Hexagonal Cu5Sn3 from first principles

Cu5Sn3 was modelled from Cu5Al3 (P-6m2; itself made from IrAl3 by substitution) by replacing Al by Sn.

How was it computed?
Structure relaxed by PBE in a DFT program. Relaxed separately: the machine-learned potential SevenNet-l3i5.

Computing times, on virtual CPUs of a shared Intel Xeon (Granite Rapids) server
Method | k-points | One run
PBE | 11×11×5 | 2.7 min on 1 CPU
r2SCAN | 11×11×5 | 85 s on 1 CPU
SevenNet-l3i5 | n/a | under 1 s on 1 CPU
One run is the wall time to compute the 8-atom cell from scratch, at fixed geometry with those k-points, plus any analysis of its bands, orbitals and charges, which differs between methods.

A machine-learned potential finds that this structure, once disturbed, distorts and gains at least 32 meV per atom. The density of states is a broadened average over interpolated bands, and can be 20% or more from the value at the Fermi level itself.

Where are the atoms?
Hexagonal, P-6m2 (No. 187), with a = 4.360 Å, c = 8.454 Å
Sn 1b (0, 0, 1/2), 2i (2/3, 1/3, 0.179)
Cu 1a (0, 0, 0), 2h (1/3, 2/3, 0.339), 1c (1/3, 2/3, 0), 1f (2/3, 1/3, 1/2)

What is known of its stability?
At 0 K, SevenNet-l3i5 finds it unstable, with imaginary vibration at the zone centre (down to 32i cm⁻¹). In PBE it is unstable against its elements.

What does the calculation predict?
Property | Method and value
Formation energy (eV/atom) | PBE gives 0.134, SevenNet-l3i5 gives 0.110
Volume per atom (Å³) | PBE gives 17.39, SevenNet-l3i5 gives 17.08
Density of states at E_F (states/eV per atom) | PBE gives 0.30

It has no band gap in PBE.